Crystal record: Sr2GaAsN4 (P4mm)

Sr2GaAsN4 was built from Sr2GaVN4 (P4mm; itself made from SrTiN2 by substitution) by replacing V by As.

How was it computed?
We optimised the atoms and lattice with plane-wave PBEsol in VASP, keeping the symmetry. For comparison we relaxed it with the machine-learned potential PET-OMat-S.

Computing times, on virtual CPUs of a shared server
Method | k-points | One run
PBEsol (VASP) | 10×10×5 | 2.7 min on 1 CPU
PET-OMat-S | n/a | under 1 s on 1 CPU
One run is the wall time to compute the 8-atom cell from scratch, at fixed geometry with those k-points, plus any analysis of its bands, orbitals and charges, which differs between methods.

A machine-learned potential finds that this structure, once disturbed, distorts and gains at least 155 meV per atom. The density of states is a broadened average over interpolated bands, and can be 20% or more from the value at the Fermi level itself.

Where are the atoms?
data_Sr2GaAsN4
_symmetry_space_group_name_H-M 'P4mm'
_symmetry_Int_Tables_number 99
_cell_length_a 3.811
_cell_length_b 3.811
_cell_length_c 7.744
_cell_angle_alpha 90
_cell_angle_beta 90
_cell_angle_gamma 90
loop_
_atom_site_label
_atom_site_fract_x
_atom_site_fract_y
_atom_site_fract_z
N1 0 0 0.8293
N2 0.5 0.5 0.1555
N3 0 0.5 0.5101
As1 0 0 0.6005
Ga1 0.5 0.5 0.3992
Sr1 0 0 0.1581
Sr2 0.5 0.5 0.8373

What does the calculation predict?
Property | PBEsol | PET-OMat-S
Formation energy (eV/atom) | −0.424 | −0.322
Volume per atom (Å³) | 14.06 | 14.56
Bulk modulus (GPa) | n/a | 104
Density of states at E_F (states/eV per atom) | 0.28 | n/a

It has no band gap in PBEsol, and the states at the Fermi level are mainly N p.

What is known of its stability?
At 0 K, PET-OMat-S finds it unstable, with imaginary vibration in a supercell of 32 atoms (down to 271i cm⁻¹).